Crystal record: Zr5Ti4Ir4 (I4/m)

The starting structure is a calculated one from the Alexandria database (agm005710281).

We optimised the atoms and lattice with plane-wave r2SCAN in our DFT code, keeping the symmetry. We then ran the hybrid HSE06 (our DFT code) on the result. For comparison we relaxed it with PBEsol (our DFT code) and the machine-learned potential PET-OMat-S.

Computing times, on virtual CPUs of a shared AMD EPYC server
Method | k-points | One run
r2SCAN (our DFT code) | 8×8×8 | 1.8 min on 2 CPUs
r2SCAN (VASP) | 8×8×8 | not given
PBEsol (our DFT code) | 8×8×8 | 88 s on 2 CPUs
r2SCAN+SOC (our DFT code) | 8×8×8 | 1.9 min on 6 CPUs
HSE06 (our DFT code) | 8×8×8 | 69 s on 16 CPUs
HSE12 (our DFT code) | 8×8×8 | 69 s on 16 CPUs
PET-OMat-S | n/a | under 1 s on 1 CPU
One run is the wall time to compute the 13-atom cell from scratch, at fixed geometry with those k-points, plus any analysis of its bands, orbitals and charges, which differs between methods.

HSE06 tends to make a metal's bands too wide and its moments too large, so a GGA is often nearer to measurement. The density of states is a broadened average over interpolated bands, and can be 20% or more from the value at the Fermi level itself.

The crystal is tetragonal (I4/m). Its primitive cell in extended XYZ format, in Å:
13
Lattice="-5.3226 5.3226 2.1551 5.3226 -5.3226 2.1551 5.3226 5.3226 -2.1551" pbc="T T T"
Ti 6.192 1.082 0
Ti -0.869 4.241 2.155
Ti 1.082 4.453 0
Ti 4.241 0.869 2.155
Zr 0 0 0
Zr 3.937 3.277 0
Zr 1.385 2.046 2.155
Zr 3.277 6.708 0
Zr 2.046 -1.385 2.155
Ir 2.769 0.845 0
Ir 2.553 4.477 2.155
Ir 0.845 7.876 0
Ir 4.477 -2.553 2.155

Property | r2SCAN | HSE06 | PBEsol | PET-OMat-S
Formation energy (eV/atom) | −0.713 | n/a | −0.617 | −0.645
Volume per atom (Å³) | 18.79 | n/a | 18.28 | 18.89
Bulk modulus (GPa) | n/a | n/a | 159 | 144
Density of states within 0.4 eV of E_F (states/eV per atom) | 0.88 | 0.61 | 1.02 | n/a
Shear modulus (GPa) | n/a | n/a | 42 | 34
Debye temperature from elasticity (K) | n/a | n/a | 264 | 238
Highest phonon at Γ (cm⁻¹) | n/a | n/a | 302 | 288

It has no band gap in r2SCAN, and the states at the Fermi level are mainly Zr d and Ti d. It has none in HSE06 or HSE12 either.

At 0 K, PBEsol finds no imaginary vibration at the zone centre.